Tetragonal Li2AgMnO3 from first principles

The starting structure is that of Li3CuO3 (P42/mnm), with Cu replaced by Mn, and the Li on one of its sites replaced by Ag.

Method
VASP relaxed the atoms and the lattice in PBE+U, with PBE PAW potentials (Li_sv, O, Mn_pv, Ag), a 520 eV cutoff, Gaussian smearing of 0.05 eV, U = 3.9 eV on Mn d and 3×3×5 k-points along the computed cell's own vectors. r2SCAN was run once at that geometry, with no U, from the same starting spins. The spins are collinear and spin–orbit coupling is left out, so no moment has an orbital part. An atom's moment is the part within a sphere round it, so the atoms' moments needn't add up to the cell's. In a test, such moments on V to Ni lay typically 0.2 to 0.4 μB from measured ordered moments. In a test, a search of spin orders like the one below ended with antiparallel spins for three in four known antiferromagnets, and with parallel ones for seven in eight ferromagnets.

Computing times, on virtual CPUs of a shared Intel Xeon server
Method | k-points | Work | Runs | Total CPU time
PBE+U (VASP) | 3×3×5 | 1 cell of 28 atoms, relaxed | 6 | 2.4 h
r2SCAN (VASP) | 3×3×5 | 1 cell of 28 atoms, fixed geometry | 1 | 43 min
A total includes any relaxation, mostly from another method's geometry, and further runs for band edges, spin states, other properties or references, whose cells and meshes can differ.

The atoms moved far, or the cell changed much in shape, as it relaxed. So its bonds may not be those of the starting structure. In a metal, r2SCAN tends to overstate moments. The PBE+U formation energy is against the pure elements, each relaxed by the same method but with no U on Mn. It includes the fitted corrections of Wang et al. (2021) that the Materials Project uses: −0.687 eV for each O and −1.668 eV for each Mn. In a test on known compounds, such values lay typically 0.05 eV per atom from measured enthalpies, and over 0.18 in one case of ten. It doesn't show whether the crystal is stable against other compounds.

Structure
The crystal is tetragonal, P42/mnm (No. 136), with a = 8.514 Å, c = 4.384 Å. These and the sites are of the conventional cell, and the computed one has 28 atoms.

Element | Site | Position | Spin moment in PBE+U (μB) | Spin moment in r2SCAN (μB)
Li | 8i | 0.1062, 0.6078, 0 | 0.00 | 0.00
O | 4g | 0.3914, 0.6086, 0 | −0.10 | −0.06
O | 8i | 0.1547, 0.3890, 0 | −0.02 | 0.03
Mn | 4f | 0.3753, 0.3753, 0 | 3.70 | 3.49
Ag | 4f | 0.1159, 0.1159, 0 | −0.06 | −0.03

Results
Net spin moment of the 28-atom cell: PBE+U gives 14.40 μB, r2SCAN gives 14.40 μB
Formation energy: PBE+U gives −1.602 eV/atom
Volume: PBE+U gives 11.35 Å³ per atom

In PBE+U the state given has parallel spins, and no gap or one of under 0.1 eV. Its spins started with sizes of 5 μB on Mn. The crystal was first relaxed from a start with parallel spins, and two other patterns of signs were then tried at that geometry. The first state is the one given. The nearest other had antiparallel spins that cancel, and lay 31 meV per atom of Mn above it. An order that wasn't tried may lie lower. The relaxation kept the symmetry of the atoms and their starting spins. Any distortions of under 0.02 Å were then averaged out.